Relaxed structures: CsKIn2Pb2

In CsKIn2Pb2, every In atom was replaced by Al, Ga or Tl. Each began in the structure of CsKIn2Pb2, and the atoms and the lattice relaxed within its symmetry.

CsKIn2Pb2 (P4mm), relaxed in PBEsol (VASP):
{"group": "P4mm", "cell": {"a": 4.946, "c": 9.07}, "sites": [["Cs", "1a", 0, 0, 0.9989], ["In", "2c", 0, 0.5, 0.6496], ["K", "1b", 0.5, 0.5, 0.3379], ["Pb", "1a", 0, 0, 0.442], ["Pb", "1b", 0.5, 0.5, 0.8535]]}

CsKGa2Pb2 (P4mm), relaxed in PBEsol (VASP):
{"group": "P4mm", "cell": {"a": 4.746, "c": 9.033}, "sites": [["Cs", "1a", 0, 0, 0.999], ["Ga", "2c", 0, 0.5, 0.6475], ["K", "1b", 0.5, 0.5, 0.3469], ["Pb", "1a", 0, 0, 0.4562], ["Pb", "1b", 0.5, 0.5, 0.8343]]}

CsKTl2Pb2 (P4mm), relaxed in PBEsol (VASP):
{"group": "P4mm", "cell": {"a": 5.051, "c": 9.007}, "sites": [["Cs", "1a", 0, 0, 0.9943], ["K", "1b", 0.5, 0.5, 0.3397], ["Pb", "1a", 0, 0, 0.4384], ["Pb", "1b", 0.5, 0.5, 0.8593], ["Tl", "2c", 0, 0.5, 0.6499]]}

CsKAl2Pb2 (P4mm), held on the lattice of CsKIn2Pb2, relaxed in r2SCAN (VASP):
{"group": "P4mm", "cell": {"a": 4.993, "c": 9.274}, "sites": [["Al", "2c", 0, 0.5, 0.6468], ["Cs", "1a", 0, 0, 0.9882], ["K", "1b", 0.5, 0.5, 0.3598], ["Pb", "1a", 0, 0, 0.4699], ["Pb", "1b", 0.5, 0.5, 0.8199]]}

CsKAl2Pb2 (P4mm), held on the lattice of CsKIn2Pb2, relaxed in PBEsol (VASP):
{"group": "P4mm", "cell": {"a": 4.946, "c": 9.069}, "sites": [["Al", "2c", 0, 0.5, 0.6486], ["Cs", "1a", 0, 0, 0.9855], ["K", "1b", 0.5, 0.5, 0.3544], ["Pb", "1a", 0, 0, 0.4683], ["Pb", "1b", 0.5, 0.5, 0.826]]}
